Fe5PtNi6 (Cmmm)

This crystal was modelled from Fe5PdNi6 (Cmmm) by replacing Pd by Pt.

How was it computed?
Structure relaxed by PBEsol in the program VASP. Also run on that structure: r2SCAN (VASP). Relaxed separately: the machine-learned potential PET-OMat-S.

Computing times, on virtual CPUs of a shared AMD EPYC server
Method | k-points | One run
PBEsol (VASP) | 9×9×4 | not given
r2SCAN (VASP) | 9×9×4 | not given
PET-OMat-S | n/a | under 1 s on 1 CPU
PBEsol+DMFT (w2dynamics) | 10×10×6 | 26 min on 16 CPUs
One run is the wall time to compute the 12-atom cell from scratch, at fixed geometry with those k-points, plus any analysis of its bands, orbitals and charges, which differs between methods. DMFT's k-points and times are for primitive cells, which can have fewer atoms, and one run covers its bands and all the iterations of its loop.

The spins were started parallel, and another order may lie lower.

What does the calculation predict?
Property | PBEsol | PET-OMat-S | r2SCAN
Formation energy (eV/atom) | −0.072 | −0.090 | n/a
Spin moment per atom (μB) | 1.45 | n/a | 1.58
Volume per atom (Å³) | 11.18 | 11.64 | n/a
Bulk modulus (GPa) | n/a | 163 | n/a

It has no band gap in PBEsol, and the states at the Fermi level are mainly Fe d and Ni d. Dynamical mean-field theory (PBEsol+DMFT in w2dynamics; U = 6.6 eV and J = 0.82 eV on Fe d; U = 8.5 eV and J = 0.93 eV on Ni d) describes the paramagnet at 600 K. Such results depend on U and J. The paramagnet is a bad metal, in which d electrons of Fe scatter too strongly to form quasiparticles, so it has no mass enhancement. It has unscreened d moments of up to 2.3 μB.

What is known of its stability?
At 0 K, PET-OMat-S finds no imaginary vibration in a supercell of 48 atoms.

Where are the atoms?
The crystal is orthorhombic (Cmmm). Its primitive cell in JSON:
{"lattice_angstrom": [[1.7666, -5.3199, 0.0], [1.7666, 5.3199, 0.0], [0.0, 0.0, 7.1392]], "species": ["Fe", "Fe", "Fe", "Fe", "Fe", "Ni", "Ni", "Ni", "Ni", "Ni", "Ni", "Pt"], "fractional": [[0.0, 0.0, 0.0], [0.6681, 0.3319, 0.0], [0.3319, 0.6681, 0.0], [0.67, 0.33, 0.5], [0.33, 0.67, 0.5], [0.5, 0.5, 0.24], [0.5, 0.5, 0.76], [0.8319, 0.1681, 0.246], [0.1681, 0.8319, 0.754], [0.1681, 0.8319, 0.246], [0.8319, 0.1681, 0.754], [0.0, 0.0, 0.5]]}